Relaxed structures: Zr3Ga5

In Zr3Ga5, one Ga atom in 20 (site 1 of 3) was replaced by Li, Al or Hg. All runs used one cell of 32 atoms, in which the atoms and the lattice relaxed.

Zr3Ga5 (Cmcm), relaxed in r2SCAN:
{"group": "Cmcm", "cell": {"a": 8.864, "b": 7.099, "c": 9.019}, "sites": [["Ga", "4c", 0, 0.4783, 0.75], ["Ga", "8f", 0, 0.1822, 0.5512], ["Ga", "8g", 0.2078, 0.2111, 0.75], ["Zr", "4c", 0, 0.1412, 0.25], ["Zr", "8e", 0.2043, 0.5, 0]]}

Zr3Ga5 (Cmcm), relaxed in PBEsol:
{"group": "Cmcm", "cell": {"a": 8.778, "b": 7.045, "c": 8.969}, "sites": [["Ga", "4c", 0, 0.4826, 0.75], ["Ga", "8f", 0, 0.1843, 0.5501], ["Ga", "8g", 0.2094, 0.2116, 0.75], ["Zr", "4c", 0, 0.1366, 0.25], ["Zr", "8e", 0.205, 0.5, 0]]}

Zr3Ga5 (Cmcm), relaxed in HSE06:
{"group": "Cmcm", "cell": {"a": 8.855, "b": 7.103, "c": 9.031}, "sites": [["Ga", "4c", 0, 0.481, 0.75], ["Ga", "8f", 0, 0.183, 0.5504], ["Ga", "8g", 0.2087, 0.2112, 0.75], ["Zr", "4c", 0, 0.139, 0.25], ["Zr", "8e", 0.2049, 0.5, 0]]}

Li substituting for Ga (site 1 of 3) in Zr3Ga5 (Cmcm), 1 in 20, relaxed in r2SCAN:
{"group": "Imm2", "cell": {"a": 8.822, "b": 18.132, "c": 7.084}, "sites": [["Ga", "2a", 0, 0, 0.5266], ["Ga", "4c", 0.2048, 0.5, 0.7864], ["Ga", "4c", 0.2169, 0, 0.8035], ["Ga", "4d", 0, 0.0984, 0.8171], ["Ga", "4d", 0, 0.1498, 0.1835], ["Ga", "4d", 0, 0.2484, 0.4794], ["Ga", "4d", 0, 0.352, 0.1849], ["Ga", "4d", 0, 0.4, 0.804], ["Ga", "8e", 0.2063, 0.2509, 0.2112], ["Li", "2b", 0, 0.5, 0.5209], ["Zr", "2a", 0, 0, 0.1437], ["Zr", "2b", 0, 0.5, 0.1306], ["Zr", "4d", 0, 0.2499, 0.8613], ["Zr", "8e", 0.2046, 0.1247, 0.4991], ["Zr", "8e", 0.2074, 0.3705, 0.4992]]}

Li substituting for Ga (site 1 of 3) in Zr3Ga5 (Cmcm), 1 in 20, relaxed in PBEsol:
{"group": "Imm2", "cell": {"a": 8.75, "b": 18.011, "c": 7.028}, "sites": [["Ga", "2a", 0, 0, 0.4771], ["Ga", "4c", 0.2062, 0.5, 0.2158], ["Ga", "4c", 0.2179, 0, 0.1979], ["Ga", "4d", 0, 0.099, 0.1846], ["Ga", "4d", 0, 0.1494, 0.8148], ["Ga", "4d", 0, 0.2485, 0.5168], ["Ga", "4d", 0, 0.3524, 0.813], ["Ga", "4d", 0, 0.3997, 0.1972], ["Ga", "8e", 0.2081, 0.2508, 0.7881], ["Li", "2b", 0, 0.5, 0.482], ["Zr", "2a", 0, 0, 0.8602], ["Zr", "2b", 0, 0.5, 0.8721], ["Zr", "4d", 0, 0.2501, 0.1347], ["Zr", "8e", 0.2053, 0.1246, 0.5009], ["Zr", "8e", 0.2079, 0.3709, 0.5007]]}

Li substituting for Ga (site 1 of 3) in Zr3Ga5 (Cmcm), 1 in 20, relaxed in HSE06:
{"group": "Imm2", "cell": {"a": 8.814, "b": 18.159, "c": 7.086}, "sites": [["Ga", "2a", 0, 0, 0.5243], ["Ga", "4c", 0.2053, 0.5, 0.7866], ["Ga", "4c", 0.2172, 0, 0.8039], ["Ga", "4d", 0, 0.0988, 0.8165], ["Ga", "4d", 0, 0.1494, 0.1837], ["Ga", "4d", 0, 0.2485, 0.4814], ["Ga", "4d", 0, 0.3523, 0.185], ["Ga", "4d", 0, 0.3995, 0.8043], ["Ga", "8e", 0.2073, 0.2508, 0.2107], ["Li", "2b", 0, 0.5, 0.5201], ["Zr", "2a", 0, 0, 0.1422], ["Zr", "2b", 0, 0.5, 0.1304], ["Zr", "4d", 0, 0.2498, 0.8629], ["Zr", "8e", 0.2049, 0.1247, 0.4989], ["Zr", "8e", 0.2077, 0.3707, 0.4991]]}

Al substituting for Ga (site 1 of 3) in Zr3Ga5 (Cmcm), 1 in 20, relaxed in r2SCAN:
{"group": "Imm2", "cell": {"a": 8.856, "b": 18.056, "c": 7.104}, "sites": [["Al", "2b", 0, 0.5, 0.5214], ["Ga", "2a", 0, 0, 0.5228], ["Ga", "4c", 0.208, 0.5, 0.7885], ["Ga", "4c", 0.2109, 0, 0.7916], ["Ga", "4d", 0, 0.0989, 0.8178], ["Ga", "4d", 0, 0.1504, 0.1832], ["Ga", "4d", 0, 0.2496, 0.479], ["Ga", "4d", 0, 0.35, 0.1827], ["Ga", "4d", 0, 0.4003, 0.8131], ["Ga", "8e", 0.2073, 0.2503, 0.2118], ["Zr", "2a", 0, 0, 0.1416], ["Zr", "2b", 0, 0.5, 0.1353], ["Zr", "4d", 0, 0.2497, 0.8599], ["Zr", "8e", 0.2041, 0.125, 0.5002], ["Zr", "8e", 0.2055, 0.3736, 0.4999]]}

Al substituting for Ga (site 1 of 3) in Zr3Ga5 (Cmcm), 1 in 20, relaxed in PBEsol:
{"group": "Imm2", "cell": {"a": 8.776, "b": 17.949, "c": 7.05}, "sites": [["Al", "2b", 0, 0.5, 0.5168], ["Ga", "2a", 0, 0, 0.5182], ["Ga", "4c", 0.2096, 0.5, 0.7878], ["Ga", "4c", 0.2123, 0, 0.7905], ["Ga", "4d", 0, 0.0994, 0.8154], ["Ga", "4d", 0, 0.1499, 0.1853], ["Ga", "4d", 0, 0.2497, 0.4835], ["Ga", "4d", 0, 0.3505, 0.185], ["Ga", "4d", 0, 0.3997, 0.8112], ["Ga", "8e", 0.2088, 0.2503, 0.2128], ["Zr", "2a", 0, 0, 0.1367], ["Zr", "2b", 0, 0.5, 0.1307], ["Zr", "4d", 0, 0.2498, 0.8646], ["Zr", "8e", 0.2052, 0.1251, 0.5001], ["Zr", "8e", 0.2066, 0.3736, 0.4998]]}

Al substituting for Ga (site 1 of 3) in Zr3Ga5 (Cmcm), 1 in 20, relaxed in HSE06:
{"group": "Imm2", "cell": {"a": 8.849, "b": 18.071, "c": 7.107}, "sites": [["Al", "2b", 0, 0.5, 0.5183], ["Ga", "2a", 0, 0, 0.5196], ["Ga", "4c", 0.2087, 0.5, 0.7883], ["Ga", "4c", 0.2113, 0, 0.7909], ["Ga", "4d", 0, 0.0994, 0.8168], ["Ga", "4d", 0, 0.1501, 0.1839], ["Ga", "4d", 0, 0.2497, 0.4819], ["Ga", "4d", 0, 0.3503, 0.1836], ["Ga", "4d", 0, 0.3999, 0.8128], ["Ga", "8e", 0.2082, 0.2503, 0.2121], ["Zr", "2a", 0, 0, 0.1391], ["Zr", "2b", 0, 0.5, 0.1337], ["Zr", "4d", 0, 0.2498, 0.8622], ["Zr", "8e", 0.2049, 0.1251, 0.5001], ["Zr", "8e", 0.2062, 0.3738, 0.4999]]}

Hg substituting for Ga (site 1 of 3) in Zr3Ga5 (Cmcm), 1 in 20, relaxed in r2SCAN:
{"group": "Imm2", "cell": {"a": 8.848, "b": 18.179, "c": 7.142}, "sites": [["Ga", "2a", 0, 0, 0.5217], ["Ga", "4c", 0.2099, 0, 0.794], ["Ga", "4c", 0.2105, 0.5, 0.7975], ["Ga", "4d", 0, 0.0991, 0.8164], ["Ga", "4d", 0, 0.1501, 0.1829], ["Ga", "4d", 0, 0.2494, 0.4788], ["Ga", "4d", 0, 0.3504, 0.1818], ["Ga", "4d", 0, 0.3983, 0.8162], ["Ga", "8e", 0.206, 0.2505, 0.2122], ["Hg", "2b", 0, 0.5, 0.5158], ["Zr", "2a", 0, 0, 0.1412], ["Zr", "2b", 0, 0.5, 0.1274], ["Zr", "4d", 0, 0.2492, 0.859], ["Zr", "8e", 0.2041, 0.126, 0.5002], ["Zr", "8e", 0.2083, 0.3704, 0.4979]]}

Hg substituting for Ga (site 1 of 3) in Zr3Ga5 (Cmcm), 1 in 20, relaxed in PBEsol:
{"group": "Imm2", "cell": {"a": 8.772, "b": 18.061, "c": 7.085}, "sites": [["Ga", "2a", 0, 0, 0.4821], ["Ga", "4c", 0.2115, 0, 0.2069], ["Ga", "4c", 0.2121, 0.5, 0.2046], ["Ga", "4d", 0, 0.0996, 0.1855], ["Ga", "4d", 0, 0.1496, 0.815], ["Ga", "4d", 0, 0.2494, 0.5171], ["Ga", "4d", 0, 0.3509, 0.8161], ["Ga", "4d", 0, 0.3979, 0.1863], ["Ga", "8e", 0.2076, 0.2505, 0.7871], ["Hg", "2b", 0, 0.5, 0.4869], ["Zr", "2a", 0, 0, 0.863], ["Zr", "2b", 0, 0.5, 0.8764], ["Zr", "4d", 0, 0.2493, 0.1367], ["Zr", "8e", 0.2051, 0.1259, 0.4998], ["Zr", "8e", 0.2089, 0.3707, 0.502]]}

Hg substituting for Ga (site 1 of 3) in Zr3Ga5 (Cmcm), 1 in 20, relaxed in HSE06:
{"group": "Imm2", "cell": {"a": 8.84, "b": 18.195, "c": 7.146}, "sites": [["Ga", "2a", 0, 0, 0.5193], ["Ga", "4c", 0.2109, 0, 0.7945], ["Ga", "4c", 0.2111, 0.5, 0.7967], ["Ga", "4d", 0, 0.0995, 0.8156], ["Ga", "4d", 0, 0.1497, 0.1837], ["Ga", "4d", 0, 0.2493, 0.4814], ["Ga", "4d", 0, 0.3508, 0.1824], ["Ga", "4d", 0, 0.398, 0.815], ["Ga", "8e", 0.207, 0.2505, 0.2124], ["Hg", "2b", 0, 0.5, 0.5141], ["Zr", "2a", 0, 0, 0.1392], ["Zr", "2b", 0, 0.5, 0.1258], ["Zr", "4d", 0, 0.2492, 0.8611], ["Zr", "8e", 0.205, 0.1259, 0.5001], ["Zr", "8e", 0.2089, 0.3704, 0.4978]]}
